HfRuSe4 (Cmmm)

HfRuSe4 was built from HfRuO4 (Cmmm; itself made from RuO2 by substitution) by replacing O by Se.

How was it computed?
We optimised the atoms and lattice with plane-wave PBE in Quantum ESPRESSO, keeping the symmetry. We then ran r2SCAN (VASP) on the result. For comparison we relaxed it with the machine-learned potential MACE-MPA-0 and LDA (VASP).

Computing times, on virtual CPUs of a shared server
Method | k-points | One run
PBE (Quantum ESPRESSO) | 7×7×10 | 1.9 min on 8 CPUs
LDA (VASP) | 7×7×10 | not given
r2SCAN (VASP) | 7×7×10 | not given
MACE-MPA-0 | n/a | under 1 s on 1 CPU
One run is the wall time to compute the 6-atom cell from scratch, at fixed geometry with those k-points, plus any analysis of its bands, orbitals and charges, which differs between methods.

The density of states is a broadened average over interpolated bands, and can be 20% or more from the value at the Fermi level itself.

What does the calculation predict?
Property | PBE | MACE-MPA-0 | r2SCAN | LDA
Formation energy (eV/atom) | −0.579 | −0.588 | n/a | −0.595
Volume per atom (Å³) | 23.51 | 23.19 | n/a | 22.03
Density of states at E_F (states/eV per atom) | 0.65 | n/a | 0.57 | 0.66
Highest phonon at Γ (cm⁻¹) | n/a | 228 | n/a | n/a

It has no band gap in PBE, and the states at the Fermi level are mainly Se p and Ru d.

What is known of its stability?
At 0 K, local-orbital WC in the program SIESTA finds it unstable, with imaginary vibration at the zone centre (down to 41i cm⁻¹).

Where are the atoms?
The crystal is orthorhombic (Cmmm). Its primitive cell in extended XYZ format, in Å:
6
Lattice="4.2715 4.3338 0 -4.2715 4.3338 0 0 0 3.8095" pbc="T T T"
Se 2.703 4.334 1.905
Se -2.703 4.334 1.905
Se 0 6.128 0
Se 0 2.539 0
Ru 0 0 0
Hf 0 4.334 1.905